Relaxed structures: Ga7P4As3

One point defect at a time was put into Ga7P4As3: As-on-P antisite (site 2 of 4); Ga vacancy (site 6 of 7); As-on-Ga antisite (site 7 of 7). The perfect cell has 42 atoms. Its lattice was held, and the atoms relaxed.

A neutral As-on-P antisite (site 2 of 4) in Ga7P4As3 (Cm), 42-atom cell, relaxed in r2SCAN:
42
Lattice="-5.8811 3.391 0.002 0.0039 6.7887 -0.002 0.0127 2.2695 -22.4004" pbc="T T T"
Ga 0.013 2.269 -22.348
Ga -1.946 5.663 -22.346
Ga -3.906 9.055 -22.348
P -1.948 3.399 -21.597
P -3.908 6.793 -21.593
P 0.015 6.795 -21.595
Ga -1.949 3.399 -19.242
Ga -3.908 6.792 -19.235
Ga 0.014 6.795 -19.237
As -3.908 4.528 -18.384
As 0.009 4.53 -18.386
As -1.947 7.927 -18.386
Ga -3.91 4.527 -15.94
Ga 0.009 4.529 -15.942
Ga -1.948 7.925 -15.942
P -5.867 5.655 -15.182
P -1.95 5.667 -15.184
P -3.915 9.05 -15.184
Ga -5.826 5.631 -12.822
Ga -1.951 5.714 -12.824
Ga -3.957 9.026 -12.824
As -1.953 3.397 -12.037
P -3.912 6.79 -12.037
P 0.01 6.792 -12.039
Ga -3.913 6.789 -9.673
Ga 0.009 6.792 -9.675
Ga -1.954 3.396 -9.612
As -3.924 4.531 -8.802
As -5.865 7.924 -8.802
As -1.952 7.911 -8.804
Ga -3.922 4.529 -6.356
Ga -5.869 7.922 -6.356
Ga -1.953 7.914 -6.359
P 0 2.267 -5.602
P -1.955 5.653 -5.602
P -3.91 9.053 -5.602
Ga 0.002 2.265 -3.245
Ga -1.956 5.656 -3.245
Ga -3.914 9.051 -3.245
As -1.958 3.394 -2.39
As -3.917 6.787 -2.393
As 0.005 6.789 -2.395

A neutral As-on-P antisite (site 2 of 4) in Ga7P4As3 (Cm), 42-atom cell, relaxed in PBEsol:
42
Lattice="-5.8664 3.3877 -0.0007 -0.0006 6.7743 0.0007 -0.0042 2.2558 -22.3485" pbc="T T T"
Ga -5.87 5.643 -22.296
Ga -1.96 5.644 -22.291
Ga -3.916 9.03 -22.295
P -1.959 3.385 -21.549
P -3.916 6.773 -21.543
P -0.004 6.772 -21.542
Ga -1.959 3.385 -19.201
Ga -3.915 6.773 -19.192
Ga -0.004 6.773 -19.191
As -3.911 4.513 -18.34
As -0.007 4.513 -18.34
As -1.959 7.905 -18.34
Ga -3.911 4.513 -15.9
Ga -0.006 4.513 -15.899
Ga -1.959 7.904 -15.899
P -5.863 5.64 -15.15
P -1.959 5.651 -15.149
P -3.921 9.027 -15.149
Ga -5.82 5.616 -12.796
Ga -1.958 5.7 -12.796
Ga -3.963 9.003 -12.796
As -1.958 3.386 -12.012
P -3.914 6.774 -12.012
P -0.003 6.773 -12.012
Ga -3.913 6.773 -9.656
Ga -0.002 6.773 -9.656
Ga -1.957 3.386 -9.591
As -3.923 4.521 -8.781
As -5.858 7.909 -8.781
As -1.958 7.891 -8.781
Ga -3.919 4.52 -6.34
Ga -5.862 7.907 -6.34
Ga -1.957 7.896 -6.34
P -0.005 2.26 -5.59
P -1.957 5.641 -5.59
P -3.908 9.035 -5.59
Ga -0.003 2.259 -3.24
Ga -1.956 5.643 -3.24
Ga -3.91 9.033 -3.24
As -1.956 3.388 -2.382
As -3.912 6.774 -2.387
As -0.001 6.774 -2.386

A neutral Ga vacancy (site 6 of 7) in Ga7P4As3 (Cm), 42-atom cell, spin-polarized, relaxed in r2SCAN:
41
Lattice="-5.8811 3.391 0.002 0.0039 6.7887 -0.002 0.0127 2.2695 -22.4004" pbc="T T T"
Ga 0.011 2.269 -22.312
Ga -1.941 5.663 -22.312
Ga -3.904 9.053 -22.312
P -1.956 3.404 -21.551
P -3.905 6.779 -21.553
P -5.854 10.19 -21.55
Ga -2.016 3.441 -19.166
Ga -3.906 6.722 -19.168
Ga -5.798 10.226 -19.164
As -5.868 7.923 -18.37
As -1.945 7.926 -18.372
As -3.908 4.534 -18.088
Ga -5.859 7.925 -15.905
Ga -1.961 7.924 -15.907
P 0.007 2.262 -15.22
P -1.954 5.651 -15.225
P -3.909 9.083 -15.23
Ga -5.864 5.649 -12.872
Ga -1.966 5.651 -12.877
Ga -3.912 9.066 -12.883
P -1.955 3.394 -12.078
P -3.913 6.789 -12.081
P 0.008 6.789 -12.082
Ga -1.954 3.394 -9.721
Ga -3.914 6.792 -9.723
Ga 0.006 6.789 -9.724
As -3.916 4.525 -8.847
As 0.006 4.527 -8.845
As -1.953 7.92 -8.845
Ga -3.917 4.524 -6.389
Ga -5.875 7.918 -6.387
Ga -1.954 7.92 -6.389
P 0.004 2.263 -5.62
P -1.955 5.656 -5.62
P -3.914 9.05 -5.615
Ga -1.955 5.656 -3.252
Ga -5.877 5.654 -3.25
Ga -3.914 9.05 -3.243
As -1.954 3.395 -2.379
As -3.916 6.782 -2.38
As 0.003 6.79 -2.382

A neutral Ga vacancy (site 6 of 7) in Ga7P4As3 (Cm), 42-atom cell, spin-polarized, relaxed in PBEsol (doubtful):
41
Lattice="-5.8664 3.3877 -0.0007 -0.0006 6.7743 0.0007 -0.0042 2.2558 -22.3485" pbc="T T T"
Ga -0.011 2.27 -22.242
Ga -1.955 5.657 -22.242
Ga -3.916 9.04 -22.243
P -1.973 3.405 -21.478
P -3.916 6.772 -21.489
P -5.859 10.18 -21.479
Ga -2.051 3.46 -19.095
Ga -3.916 6.687 -19.11
Ga -5.781 10.235 -19.096
As -5.868 7.922 -18.306
As -1.964 7.921 -18.305
As -3.916 4.545 -17.918
Ga -5.862 7.897 -15.82
Ga -1.965 7.896 -15.819
P -5.775 5.575 -15.237
P -2.05 5.574 -15.235
P -3.913 9.142 -15.22
Ga -5.853 5.616 -12.892
Ga -1.972 5.616 -12.89
Ga -3.913 9.022 -12.883
P -1.953 3.365 -12.081
P -3.912 6.755 -12.078
P -0.005 6.752 -12.08
Ga -1.95 3.373 -9.729
Ga -3.912 6.768 -9.727
Ga -0.008 6.76 -9.728
As -3.912 4.504 -8.849
As -5.867 7.894 -8.835
As -1.958 7.894 -8.834
Ga -3.912 4.512 -6.387
Ga -5.867 7.902 -6.377
Ga -1.958 7.901 -6.377
P -5.866 5.643 -5.613
P -1.958 5.643 -5.612
P -3.913 9.032 -5.603
Ga -5.866 5.649 -3.244
Ga -1.958 5.649 -3.243
Ga -3.913 9.038 -3.231
As -1.951 3.394 -2.364
As -3.912 6.775 -2.365
As -0.007 6.781 -2.363

A neutral As-on-Ga antisite (site 7 of 7) in Ga7P4As3 (Cm), 42-atom cell, relaxed in r2SCAN:
42
Lattice="-5.8811 3.391 0.002 0.0039 6.7887 -0.002 0.0127 2.2695 -22.4004" pbc="T T T"
P -1.947 3.42 -21.863
P -3.905 6.806 -21.607
P 0.014 6.809 -21.609
As -1.95 3.384 -19.264
Ga -3.906 6.786 -19.244
Ga 0.011 6.79 -19.246
As -3.974 4.559 -18.288
As -1.948 7.832 -18.273
As -5.806 7.953 -18.289
Ga -3.919 4.524 -15.848
Ga -5.865 7.917 -15.849
Ga -1.949 7.901 -15.84
P 0.002 2.262 -15.111
P -1.951 5.641 -15.105
P -3.904 9.048 -15.111
Ga 0.002 2.264 -12.751
Ga -3.906 9.05 -12.752
Ga -1.951 5.646 -12.748
P -1.954 3.391 -11.996
P -3.913 6.784 -12.012
P 0.01 6.787 -12.014
Ga -1.954 3.395 -9.65
Ga -3.915 6.786 -9.662
Ga -5.87 10.179 -9.662
As -3.917 4.525 -8.814
As -5.873 7.918 -8.815
As -1.952 7.917 -8.829
Ga -3.917 4.531 -6.375
Ga -5.874 7.924 -6.375
Ga -1.953 7.925 -6.396
P -0.002 2.267 -5.642
P -1.955 5.67 -5.643
P -3.907 9.053 -5.642
Ga -0.007 2.264 -3.292
Ga -1.955 5.678 -3.294
Ga -3.903 9.05 -3.292
As -1.957 3.425 -2.455
As -3.935 6.783 -2.451
As -5.857 10.176 -2.451
Ga -5.866 3.398 -0.013
Ga -1.958 3.427 -0.02
Ga -3.931 6.794 -0.014

A neutral As-on-Ga antisite (site 7 of 7) in Ga7P4As3 (Cm), 42-atom cell, relaxed in PBEsol:
42
Lattice="-5.8664 3.3877 -0.0007 -0.0006 6.7743 0.0007 -0.0042 2.2558 -22.3485" pbc="T T T"
P -1.962 3.405 -21.801
P -3.916 6.786 -21.559
P -0.007 6.785 -21.558
As -1.958 3.371 -19.232
Ga -3.912 6.768 -19.202
Ga -0.006 6.767 -19.202
As -3.972 4.542 -18.25
As -1.959 7.816 -18.231
As -5.81 7.93 -18.248
Ga -3.917 4.511 -15.813
Ga -5.864 7.899 -15.812
Ga -1.958 7.884 -15.801
P -0.006 2.252 -15.078
P -1.958 5.628 -15.072
P -3.909 9.027 -15.077
Ga -0.007 2.256 -12.723
Ga -1.958 5.632 -12.719
Ga -3.908 9.031 -12.722
P -1.957 3.383 -11.971
P -3.914 6.769 -11.989
P -5.868 10.157 -11.989
Ga -1.957 3.385 -9.631
Ga -3.916 6.77 -9.644
Ga -5.866 10.157 -9.644
As -3.915 4.514 -8.794
As -5.866 7.902 -8.794
As -1.958 7.897 -8.807
Ga -3.914 4.521 -6.358
Ga -5.867 7.908 -6.358
Ga -1.958 7.906 -6.379
P -0.008 2.259 -5.628
P -1.957 5.657 -5.629
P -3.906 9.034 -5.628
Ga -0.012 2.255 -3.284
Ga -1.957 5.664 -3.286
Ga -3.902 9.03 -3.283
As -1.957 3.414 -2.445
As -3.93 6.768 -2.441
As -5.851 10.156 -2.44
Ga -5.851 3.392 -0.01
Ga -1.957 3.423 -0.015
Ga -3.929 6.779 -0.01
